Relaxed structures: Al5As4Sb

A uniaxial stress strained Al5As4Sb along [001]. Positive strain is tensile. Indices refer to the conventional cell of the ordered crystal (I-4m2). The atoms and the rest of the lattice relaxed, so that the only stress is the imposed one.

Al5As4Sb (I-4m2), relaxed in r2SCAN (VASP):
{"group": "I-4m2", "cell": {"a": 4.088, "c": 28.849}, "sites": [["Al", "2b", 0, 0, 0.5], ["Al", "4e", 0, 0, 0.0965], ["Al", "4e", 0, 0, 0.3066], ["As", "4f", 0, 0.5, 0.1449], ["As", "4f", 0, 0.5, 0.5483], ["Sb", "2d", 0, 0.5, 0.75]]}

Al5As4Sb (I-4m2), relaxed in MS1 (VASP):
{"group": "I-4m2", "cell": {"a": 4.106, "c": 29.012}, "sites": [["Al", "2b", 0, 0, 0.5], ["Al", "4e", 0, 0, 0.0967], ["Al", "4e", 0, 0, 0.3065], ["As", "4f", 0, 0.5, 0.145], ["As", "4f", 0, 0.5, 0.5483], ["Sb", "2d", 0, 0.5, 0.75]]}

Al5As4Sb (I-4m2), -1% uniaxial strain along [001], relaxed in r2SCAN (VASP):
{"group": "I-4m2", "cell": {"a": 4.102, "c": 28.56}, "sites": [["Al", "2b", 0, 0, 0.5], ["Al", "4e", 0, 0, 0.0965], ["Al", "4e", 0, 0, 0.3067], ["As", "4f", 0, 0.5, 0.1448], ["As", "4f", 0, 0.5, 0.5483], ["Sb", "2d", 0, 0.5, 0.75]]}

Al5As4Sb (I-4m2), -1% uniaxial strain along [001], relaxed in PBEsol (VASP):
{"group": "I-4m2", "cell": {"a": 4.105, "c": 28.537}, "sites": [["Al", "2b", 0, 0, 0.5], ["Al", "4e", 0, 0, 0.0965], ["Al", "4e", 0, 0, 0.3067], ["As", "4f", 0, 0.5, 0.1449], ["As", "4f", 0, 0.5, 0.5483], ["Sb", "2d", 0, 0.5, 0.75]]}

Al5As4Sb (I-4m2), -1% uniaxial strain along [001], relaxed in MS1 (VASP):
{"group": "I-4m2", "cell": {"a": 4.119, "c": 28.722}, "sites": [["Al", "2b", 0, 0, 0.5], ["Al", "4e", 0, 0, 0.0966], ["Al", "4e", 0, 0, 0.3065], ["As", "4f", 0, 0.5, 0.145], ["As", "4f", 0, 0.5, 0.5483], ["Sb", "2d", 0, 0.5, 0.75]]}

Al5As4Sb (I-4m2), -0.5% uniaxial strain along [001], relaxed in r2SCAN (VASP):
{"group": "I-4m2", "cell": {"a": 4.095, "c": 28.704}, "sites": [["Al", "2b", 0, 0, 0.5], ["Al", "4e", 0, 0, 0.0965], ["Al", "4e", 0, 0, 0.3067], ["As", "4f", 0, 0.5, 0.1448], ["As", "4f", 0, 0.5, 0.5483], ["Sb", "2d", 0, 0.5, 0.75]]}

Al5As4Sb (I-4m2), -0.5% uniaxial strain along [001], relaxed in PBEsol (VASP):
{"group": "I-4m2", "cell": {"a": 4.098, "c": 28.681}, "sites": [["Al", "2b", 0, 0, 0.5], ["Al", "4e", 0, 0, 0.0966], ["Al", "4e", 0, 0, 0.3066], ["As", "4f", 0, 0.5, 0.1449], ["As", "4f", 0, 0.5, 0.5483], ["Sb", "2d", 0, 0.5, 0.75]]}

Al5As4Sb (I-4m2), -0.5% uniaxial strain along [001], relaxed in MS1 (VASP):
{"group": "I-4m2", "cell": {"a": 4.113, "c": 28.867}, "sites": [["Al", "2b", 0, 0, 0.5], ["Al", "4e", 0, 0, 0.0966], ["Al", "4e", 0, 0, 0.3065], ["As", "4f", 0, 0.5, 0.145], ["As", "4f", 0, 0.5, 0.5483], ["Sb", "2d", 0, 0.5, 0.75]]}

Al5As4Sb (I-4m2), +0.5% uniaxial strain along [001], relaxed in r2SCAN (VASP):
{"group": "I-4m2", "cell": {"a": 4.082, "c": 28.992}, "sites": [["Al", "2b", 0, 0, 0.5], ["Al", "4e", 0, 0, 0.0966], ["Al", "4e", 0, 0, 0.3066], ["As", "4f", 0, 0.5, 0.1449], ["As", "4f", 0, 0.5, 0.5483], ["Sb", "2d", 0, 0.5, 0.75]]}

Al5As4Sb (I-4m2), +0.5% uniaxial strain along [001], relaxed in PBEsol (VASP):
{"group": "I-4m2", "cell": {"a": 4.084, "c": 28.969}, "sites": [["Al", "2b", 0, 0, 0.5], ["Al", "4e", 0, 0, 0.0966], ["Al", "4e", 0, 0, 0.3065], ["As", "4f", 0, 0.5, 0.145], ["As", "4f", 0, 0.5, 0.5483], ["Sb", "2d", 0, 0.5, 0.75]]}

Al5As4Sb (I-4m2), +0.5% uniaxial strain along [001], relaxed in MS1 (VASP):
{"group": "I-4m2", "cell": {"a": 4.1, "c": 29.157}, "sites": [["Al", "2b", 0, 0, 0.5], ["Al", "4e", 0, 0, 0.0967], ["Al", "4e", 0, 0, 0.3064], ["As", "4f", 0, 0.5, 0.1451], ["As", "4f", 0, 0.5, 0.5484], ["Sb", "2d", 0, 0.5, 0.75]]}

Al5As4Sb (I-4m2), +1% uniaxial strain along [001], relaxed in r2SCAN (VASP):
{"group": "I-4m2", "cell": {"a": 4.076, "c": 29.137}, "sites": [["Al", "2b", 0, 0, 0.5], ["Al", "4e", 0, 0, 0.0966], ["Al", "4e", 0, 0, 0.3066], ["As", "4f", 0, 0.5, 0.145], ["As", "4f", 0, 0.5, 0.5483], ["Sb", "2d", 0, 0.5, 0.75]]}

Al5As4Sb (I-4m2), +1% uniaxial strain along [001], relaxed in PBEsol (VASP):
{"group": "I-4m2", "cell": {"a": 4.077, "c": 29.113}, "sites": [["Al", "2b", 0, 0, 0.5], ["Al", "4e", 0, 0, 0.0967], ["Al", "4e", 0, 0, 0.3065], ["As", "4f", 0, 0.5, 0.145], ["As", "4f", 0, 0.5, 0.5483], ["Sb", "2d", 0, 0.5, 0.75]]}

Al5As4Sb (I-4m2), +1% uniaxial strain along [001], relaxed in MS1 (VASP):
{"group": "I-4m2", "cell": {"a": 4.094, "c": 29.302}, "sites": [["Al", "2b", 0, 0, 0.5], ["Al", "4e", 0, 0, 0.0967], ["Al", "4e", 0, 0, 0.3064], ["As", "4f", 0, 0.5, 0.1451], ["As", "4f", 0, 0.5, 0.5484], ["Sb", "2d", 0, 0.5, 0.75]]}

Al5As4Sb (I-4m2), +1% uniaxial strain along [001], other dimensions held, relaxed in r2SCAN (VASP):
{"group": "I-4m2", "cell": {"a": 4.088, "c": 29.137}, "sites": [["Al", "2b", 0, 0, 0.5], ["Al", "4e", 0, 0, 0.0966], ["Al", "4e", 0, 0, 0.3065], ["As", "4f", 0, 0.5, 0.145], ["As", "4f", 0, 0.5, 0.5483], ["Sb", "2d", 0, 0.5, 0.75]]}

Al5As4Sb (I-4m2), +1% uniaxial strain along [001], other dimensions held, relaxed in PBEsol (VASP):
{"group": "I-4m2", "cell": {"a": 4.091, "c": 29.113}, "sites": [["Al", "2b", 0, 0, 0.5], ["Al", "4e", 0, 0, 0.0966], ["Al", "4e", 0, 0, 0.3065], ["As", "4f", 0, 0.5, 0.145], ["As", "4f", 0, 0.5, 0.5483], ["Sb", "2d", 0, 0.5, 0.75]]}

Al5As4Sb (I-4m2), +1% uniaxial strain along [001], other dimensions held, relaxed in MS1 (VASP):
{"group": "I-4m2", "cell": {"a": 4.107, "c": 29.302}, "sites": [["Al", "2b", 0, 0, 0.5], ["Al", "4e", 0, 0, 0.0967], ["Al", "4e", 0, 0, 0.3064], ["As", "4f", 0, 0.5, 0.1451], ["As", "4f", 0, 0.5, 0.5484], ["Sb", "2d", 0, 0.5, 0.75]]}
